Relaxed structures: W3Cr

In W3Cr, every Cr atom was replaced by V, Mn, Fe or Mo. Each began in the structure of W3Cr, and the atoms and the lattice relaxed within its symmetry.

W3Cr (Cmmm), relaxed in PBEsol:
{"group": "Cmmm", "cell": {"a": 3.096, "b": 4.408, "c": 8.613}, "sites": [["Cr", "2d", 0, 0, 0.5], ["W", "2a", 0, 0, 0], ["W", "4l", 0, 0.5, 0.2623]]}

W3Cr (Cmmm), relaxed in r2SCAN+rVV10:
{"group": "Cmmm", "cell": {"a": 3.104, "b": 4.417, "c": 8.637}, "sites": [["Cr", "2d", 0, 0, 0.5], ["W", "2a", 0, 0, 0], ["W", "4l", 0, 0.5, 0.262]]}

W3Cr (Cmmm), relaxed in HISS:
{"group": "Cmmm", "cell": {"a": 3.098, "b": 4.401, "c": 8.645}, "sites": [["Cr", "2d", 0, 0, 0.5], ["W", "2a", 0, 0, 0], ["W", "4l", 0, 0.5, 0.2631]]}

W3Cr (Cmmm), relaxed in HSE06:
{"group": "Cmmm", "cell": {"a": 3.106, "b": 4.408, "c": 8.655}, "sites": [["Cr", "2d", 0, 0, 0.5], ["W", "2a", 0, 0, 0], ["W", "4l", 0, 0.5, 0.2632]]}

W3V (Cmmm), relaxed in r2SCAN+rVV10:
{"group": "Cmmm", "cell": {"a": 3.121, "b": 4.45, "c": 8.731}, "sites": [["V", "2d", 0, 0, 0.5], ["W", "2a", 0, 0, 0], ["W", "4l", 0, 0.5, 0.2567]]}

W3V (Cmmm), relaxed in HISS:
{"group": "Cmmm", "cell": {"a": 3.107, "b": 4.492, "c": 8.633}, "sites": [["V", "2d", 0, 0, 0.5], ["W", "2a", 0, 0, 0], ["W", "4l", 0, 0.5, 0.2583]]}

W3V (Cmmm), relaxed in HSE06:
{"group": "Cmmm", "cell": {"a": 3.115, "b": 4.485, "c": 8.676}, "sites": [["V", "2d", 0, 0, 0.5], ["W", "2a", 0, 0, 0], ["W", "4l", 0, 0.5, 0.2576]]}

W3Mn (Cmmm), spin-polarized, relaxed in PBEsol:
{"group": "Cmmm", "cell": {"a": 3.14, "b": 4.369, "c": 8.513}, "sites": [["Mn", "2d", 0, 0, 0.5], ["W", "2a", 0, 0, 0], ["W", "4l", 0, 0.5, 0.2646]]}

W3Mn (Cmmm), spin-polarized, relaxed in r2SCAN+rVV10:
{"group": "Cmmm", "cell": {"a": 3.16, "b": 4.391, "c": 8.641}, "sites": [["Mn", "2d", 0, 0, 0.5], ["W", "2a", 0, 0, 0], ["W", "4l", 0, 0.5, 0.2596]]}

W3Mn (Cmmm), spin-polarized, relaxed in HISS (doubtful):
{"group": "Cmmm", "cell": {"a": 3.162, "b": 4.406, "c": 9.015}, "sites": [["Mn", "2d", 0, 0, 0.5], ["W", "2a", 0, 0, 0], ["W", "4l", 0, 0.5, 0.2477]]}

W3Mn (Cmmm), spin-polarized, relaxed in HSE06 (doubtful):
{"group": "Cmmm", "cell": {"a": 3.177, "b": 4.402, "c": 8.968}, "sites": [["Mn", "2d", 0, 0, 0.5], ["W", "2a", 0, 0, 0], ["W", "4l", 0, 0.5, 0.2492]]}

W3Fe (Cmmm), spin-polarized, relaxed in PBEsol:
{"group": "Cmmm", "cell": {"a": 3.145, "b": 4.342, "c": 8.535}, "sites": [["Fe", "2d", 0, 0, 0.5], ["W", "2a", 0, 0, 0], ["W", "4l", 0, 0.5, 0.2641]]}

W3Fe (Cmmm), spin-polarized, relaxed in r2SCAN+rVV10:
{"group": "Cmmm", "cell": {"a": 3.148, "b": 4.369, "c": 8.631}, "sites": [["Fe", "2d", 0, 0, 0.5], ["W", "2a", 0, 0, 0], ["W", "4l", 0, 0.5, 0.2609]]}

W3Fe (Cmmm), spin-polarized, relaxed in HISS:
{"group": "Cmmm", "cell": {"a": 3.127, "b": 4.403, "c": 8.751}, "sites": [["Fe", "2d", 0, 0, 0.5], ["W", "2a", 0, 0, 0], ["W", "4l", 0, 0.5, 0.257]]}

W3Fe (Cmmm), spin-polarized, relaxed in HSE06:
{"group": "Cmmm", "cell": {"a": 3.136, "b": 4.416, "c": 8.724}, "sites": [["Fe", "2d", 0, 0, 0.5], ["W", "2a", 0, 0, 0], ["W", "4l", 0, 0.5, 0.2575]]}

W3Mo (Cmmm), relaxed in r2SCAN:
{"group": "Cmmm", "cell": {"a": 3.16, "b": 4.489, "c": 8.938}, "sites": [["Mo", "2d", 0, 0, 0.5], ["W", "2a", 0, 0, 0], ["W", "4l", 0, 0.5, 0.2505]]}

W3Mo (Cmmm), relaxed in r2SCAN+rVV10:
{"group": "Cmmm", "cell": {"a": 3.153, "b": 4.478, "c": 8.917}, "sites": [["Mo", "2d", 0, 0, 0.5], ["W", "2a", 0, 0, 0], ["W", "4l", 0, 0.5, 0.2505]]}

W3Mo (Cmmm), relaxed in HISS:
{"group": "Cmmm", "cell": {"a": 3.15, "b": 4.452, "c": 8.913}, "sites": [["Mo", "2d", 0, 0, 0.5], ["W", "2a", 0, 0, 0], ["W", "4l", 0, 0.5, 0.251]]}

W3Mo (Cmmm), relaxed in HSE06:
{"group": "Cmmm", "cell": {"a": 3.16, "b": 4.457, "c": 8.931}, "sites": [["Mo", "2d", 0, 0, 0.5], ["W", "2a", 0, 0, 0], ["W", "4l", 0, 0.5, 0.251]]}

W3Mo (Cmmm), held on the lattice of W3Cr, relaxed in r2SCAN:
{"group": "Cmmm", "cell": {"a": 3.111, "b": 4.428, "c": 8.658}, "sites": [["Mo", "2d", 0, 0, 0.5], ["W", "2a", 0, 0, 0], ["W", "4l", 0, 0.5, 0.2509]]}

W3Mo (Cmmm), held on the lattice of W3Cr, relaxed in PBEsol:
{"group": "Cmmm", "cell": {"a": 3.096, "b": 4.408, "c": 8.613}, "sites": [["Mo", "2d", 0, 0, 0.5], ["W", "2a", 0, 0, 0], ["W", "4l", 0, 0.5, 0.2511]]}

W3Mo (Cmmm), held on the lattice of W3Cr, relaxed in r2SCAN+rVV10:
{"group": "Cmmm", "cell": {"a": 3.104, "b": 4.417, "c": 8.637}, "sites": [["Mo", "2d", 0, 0, 0.5], ["W", "2a", 0, 0, 0], ["W", "4l", 0, 0.5, 0.2509]]}

W3Mo (Cmmm), held on the lattice of W3Cr, relaxed in HISS:
{"group": "Cmmm", "cell": {"a": 3.098, "b": 4.402, "c": 8.644}, "sites": [["Mo", "2d", 0, 0, 0.5], ["W", "2a", 0, 0, 0], ["W", "4l", 0, 0.5, 0.2513]]}

W3Mo (Cmmm), held on the lattice of W3Cr, relaxed in HSE06:
{"group": "Cmmm", "cell": {"a": 3.105, "b": 4.408, "c": 8.655}, "sites": [["Mo", "2d", 0, 0, 0.5], ["W", "2a", 0, 0, 0], ["W", "4l", 0, 0.5, 0.2513]]}
